Relaxed structures: Zr4N

Films of Zr4N with (110) faces were cut to different thicknesses. Each has the bulk's composition, and bare surfaces. The in-plane lattice was held at the bulk's, and all atoms relaxed.

Zr4N (Cmce), relaxed in r2SCAN+rVV10:
{"group": "Cmce", "cell": {"a": 6.452, "b": 11.452, "c": 5.24}, "sites": [["N", "4a", 0, 0, 0], ["Zr", "8e", 0.25, 0.0731, 0.75], ["Zr", "8f", 0, 0.1668, 0.2315]]}

The (110) surface of Zr4N (Cmce), 5.6 Å film, relaxed in r2SCAN:
10
Lattice="5.2576 0 0 0 6.592 0 0 0 17.7375" pbc="T T F"
Zr 0.917 0.572 7.133
Zr 1.761 3.744 7.056
N 2.6 1.775 7.408
Zr 4.402 2.778 8.102
Zr 3.463 6.304 8.099
Zr 1.774 2.017 9.636
Zr 0.834 5.083 9.639
N 5.229 3.02 10.33
Zr 3.545 4.224 10.605
Zr 4.39 1.051 10.682

The (110) surface of Zr4N (Cmce), 5.6 Å film, relaxed in PBEsol:
10
Lattice="5.194 0 0 0 6.497 0 0 0 17.7375" pbc="T T F"
Zr 1.749 3.706 7.086
Zr 0.885 0.555 7.159
N 2.577 1.738 7.42
Zr 4.356 2.751 8.113
Zr 3.419 6.201 8.097
Zr 1.759 1.976 9.625
Zr 0.822 5.022 9.64
N 5.174 2.989 10.318
Zr 3.482 4.171 10.578
Zr 4.346 1.02 10.652

The (110) surface of Zr4N (Cmce), 5.6 Å film, relaxed in r2SCAN+rVV10:
10
Lattice="5.2396 0 0 0 6.5724 0 0 0 17.7375" pbc="T T F"
Zr 1.752 3.734 7.049
Zr 0.91 0.565 7.126
N 2.593 1.765 7.406
Zr 4.386 2.777 8.108
Zr 3.458 6.281 8.101
Zr 1.767 2.004 9.63
Zr 0.838 5.072 9.637
N 5.212 3.016 10.331
Zr 3.53 4.216 10.611
Zr 4.372 1.047 10.689

The (110) surface of Zr4N (Cmce), 8.4 Å film, relaxed in r2SCAN:
15
Lattice="5.2576 0 0 0 6.592 0 0 0 20.522" pbc="T T F"
Zr 1.021 0.529 6.818
Zr 1.631 3.592 6.824
N 2.621 1.72 7.368
Zr 4.216 2.977 8.28
Zr 3.631 6.446 8.264
Zr 1.109 5.085 9.418
Zr 1.539 1.897 9.456
N 0 3.197 10.261
Zr 4.149 1.308 11.104
Zr 3.719 4.496 11.066
Zr 1.042 3.416 12.242
Zr 1.627 6.539 12.258
N 2.636 4.674 13.154
Zr 3.627 2.802 13.698
Zr 4.236 5.865 13.704

The (110) surface of Zr4N (Cmce), 8.4 Å film, relaxed in PBEsol:
15
Lattice="5.194 0 0 0 6.497 0 0 0 20.522" pbc="T T F"
Zr 1.008 0.488 6.863
Zr 1.598 3.533 6.873
N 2.601 1.689 7.401
Zr 3.614 6.329 8.235
Zr 4.167 2.936 8.296
Zr 1.107 5.023 9.445
Zr 1.527 1.847 9.473
N 0 3.151 10.261
Zr 3.667 4.454 11.049
Zr 4.087 1.279 11.077
Zr 1.027 3.366 12.226
Zr 1.58 6.469 12.287
N 2.593 4.613 13.121
Zr 3.596 2.768 13.649
Zr 4.186 5.814 13.659

The (110) surface of Zr4N (Cmce), 8.4 Å film, relaxed in r2SCAN+rVV10:
15
Lattice="5.2396 0 0 0 6.5724 0 0 0 20.522" pbc="T T F"
Zr 1.018 0.52 6.815
Zr 1.622 3.586 6.825
N 2.611 1.714 7.369
Zr 4.199 2.974 8.284
Zr 3.628 6.423 8.261
Zr 1.112 5.07 9.422
Zr 1.532 1.884 9.455
N 0 3.187 10.261
Zr 4.128 1.305 11.1
Zr 3.707 4.49 11.067
Zr 1.041 3.4 12.238
Zr 1.611 6.524 12.261
N 2.628 4.66 13.153
Zr 3.618 2.788 13.697
Zr 4.222 5.855 13.707

The (110) surface of Zr4N (Cmce), 11.1 Å film, relaxed in r2SCAN:
20
Lattice="5.2576 0 0 0 6.592 0 0 0 23.3065" pbc="T T F"
Zr 1.051 0.527 6.769
Zr 1.609 3.598 6.784
N 2.631 1.743 7.321
Zr 4.164 3.048 8.282
Zr 3.67 6.517 8.269
Zr 1.495 1.899 9.389
Zr 1.142 5.086 9.359
N 0 3.265 10.25
Zr 4.115 1.447 11.051
Zr 3.782 4.631 11.137
Zr 1.154 3.361 12.169
Zr 1.486 6.545 12.256
N 2.629 4.727 13.056
Zr 3.77 2.906 13.948
Zr 4.124 6.093 13.917
Zr 1.041 1.476 15.037
Zr 1.535 4.944 15.025
N 0.003 6.249 15.986
Zr 3.679 0.873 16.538
Zr 4.238 4.394 16.523

The (110) surface of Zr4N (Cmce), 11.1 Å film, relaxed in PBEsol:
20
Lattice="5.194 0 0 0 6.497 0 0 0 23.3065" pbc="T T F"
Zr 1.029 0.485 6.84
Zr 1.575 3.546 6.846
N 2.606 1.724 7.369
Zr 3.64 6.402 8.241
Zr 4.121 3.009 8.303
Zr 1.49 1.861 9.427
Zr 1.138 5.031 9.402
N 0 3.224 10.263
Zr 4.057 1.4 11.022
Zr 3.716 4.566 11.13
Zr 1.119 3.311 12.176
Zr 1.46 6.477 12.285
N 2.597 4.653 13.044
Zr 3.735 2.846 13.905
Zr 4.087 6.016 13.88
Zr 1.524 4.868 15.003
Zr 1.043 1.475 15.066
N 0.009 6.153 15.937
Zr 3.626 0.895 16.467
Zr 4.172 4.331 16.46

The (110) surface of Zr4N (Cmce), 11.1 Å film, relaxed in r2SCAN+rVV10:
20
Lattice="5.2396 0 0 0 6.5724 0 0 0 23.3065" pbc="T T F"
Zr 1.049 0.512 6.769
Zr 1.598 3.587 6.786
N 2.621 1.734 7.326
Zr 4.145 3.044 8.289
Zr 3.669 6.492 8.272
Zr 1.486 1.884 9.391
Zr 1.145 5.068 9.362
N 0 3.254 10.252
Zr 4.092 1.442 11.053
Zr 3.772 4.624 11.139
Zr 1.153 3.344 12.168
Zr 1.472 6.526 12.253
N 2.62 4.714 13.054
Zr 3.765 2.9 13.945
Zr 4.106 6.085 13.916
Zr 1.049 1.476 15.034
Zr 1.526 4.924 15.018
N 0.002 6.234 15.981
Zr 3.669 0.884 16.537
Zr 4.218 4.381 16.52
